Cubic Rb2ZrF6 from first principles

This crystal was modelled from Rb2ZrCl6 (Fm-3m) by replacing Cl by F.

The geometry is from HSE06 (VASP, 520 eV cutoff) under symmetry constraints. Values from r2SCAN (VASP) and the machine-learned potential PET-MAD-S 1.6 follow a separate relaxation.

Computing times, on virtual CPUs of a shared Intel Xeon server
Method | k-points | One run
HSE06 (VASP) | 3×3×3 | 8.1 min on 6 CPUs
r2SCAN (VASP) | 4×4×4 | 3.3 min on 1 CPU
rMGGAC (VASP) | 4×4×4 | 4.9 min on 2 CPUs
RS-DDH (VASP) | 2×2×2 | 4.7 min on 1 CPU
PET-MAD-S 1.6 | n/a | under 1 s on 1 CPU
One run is the wall time to compute the 9-atom cell from scratch, at fixed geometry with those k-points, plus any analysis of its bands, orbitals and charges, which differs between methods. One run of RS-DDH (VASP) leaves out the run for its permittivity. Semilocal runs correct the energies, forces and stresses of HSE06 (VASP) for a coarse k-mesh, and a single run's time leaves them out.

A machine-learned potential finds that this structure, once disturbed, distorts and gains at least 28 meV per atom. The HSE06 k-mesh is coarse, which can put its gap about 0.05 eV off.

The crystal is cubic (Fm-3m). Its primitive cell in POSCAR format:
Rb2ZrF6
1.0
0 4.4954 4.4954
4.4954 0 4.4954
4.4954 4.4954 0
F Rb Zr
6 2 1
Direct
0.7769 0.2231 0.2231
0.2231 0.7769 0.7769
0.2231 0.7769 0.2231
0.7769 0.2231 0.7769
0.2231 0.2231 0.7769
0.7769 0.7769 0.2231
0.25 0.25 0.25
0.75 0.75 0.75
0 0 0

Property | HSE06 | r2SCAN | PET-MAD-S 1.6
Band gap (eV) | 9.19 | 7.78 | n/a
Formation energy (eV/atom) | −3.518 | −3.639 | −3.655
Volume per atom (Å³) | 20.19 | 18.84 | 18.88
Bulk modulus (GPa) | n/a | n/a | 17
Shear modulus (GPa) | n/a | n/a | 5
Debye temperature from elasticity (K) | n/a | n/a | 141

In HSE06 the gap is direct; the valence edge is mainly F p; the conduction edge is mainly Rb s and F s. The hybrid RS-DDH in the program VASP disagrees on the band gap, giving 12.24 eV.

A sample of this composition has been made, with a cell that fits P-3m1 (quoted by Z. Anorg. Allg. Chem. 283, 18 (1956), COD entry 1534286).

At 0 K, PBEsol in the program VASP finds it unstable, with imaginary vibration at the zone centre (down to 61i cm⁻¹).